Computed properties of RbLiBi2O4 (C2)

RbLiBi2O4 was built from RbKBi2O4 (C2; itself made from KBiO2 by substitution) by replacing K by Li.

Structure relaxed by PBE in the program VASP. Also run on that structure: the hybrid HSE06@PBE (GPAW). Relaxed separately: the machine-learned potential SevenNet-0+D3(BJ).

Computing times, on virtual CPUs of a shared server
Method | k-points | One run
PBE (VASP) | 5×5×5 | not given
HSE06@PBE (GPAW) | 3×3×3 | 2.1 min on 4 CPUs
SevenNet-0+D3(BJ) | n/a | under 1 s on 1 CPU
One run is the wall time to compute the 8-atom cell from scratch, at fixed geometry with those k-points, plus any analysis of its bands, orbitals and charges, which differs between methods.

An atom moved by 0.8 Å as the cell relaxed, so its bonds may not be those that it was built with. The cell's proportions changed by 37% as it relaxed. The HSE06@PBE k-mesh misses a band edge, which was reached by a step of 0.17 eV along the PBE bands. Spin-orbit coupling is left out of the properties listed below, though the crystal holds Bi. In PBE, the conduction edge lies off the points of symmetry and was only roughly located, which at times puts the electron mass 10% or more off.

Monoclinic, C2 (No. 5), with a = 7.396 Å, b = 10.043 Å, c = 5.823 Å, β = 129.3°
O 4c (0.238, 0.4816, 0.510), 4c (0.285, 0.5600, 0.011)
Li 2b (0, 0.0475, 1/2)
Rb 2a (0, 0.3381, 0)
Bi 2b (0, 0.6044, 1/2), 2a (0, 0.9269, 0)

Li has 4 O at 2.08 to 2.22 Å; Bi has 4 O at 2.11 to 2.35 Å.

Property | Method and value
Band gap (eV) | PBE gives 2.25, HSE06@PBE gives 3.33
Formation energy (eV/atom) | PBE gives −1.364, SevenNet-0+D3(BJ) gives −1.431
Volume per atom (Å³) | PBE gives 20.91, SevenNet-0+D3(BJ) gives 19.31
Bulk modulus (GPa) | SevenNet-0+D3(BJ) gives 23
Harmonic-mean electron mass (m_e) | PBE gives 0.652

In PBE the gap is indirect; the valence edge is mainly O p.

At 0 K, SevenNet-0+D3(BJ) finds a vibration that is very soft or unstable.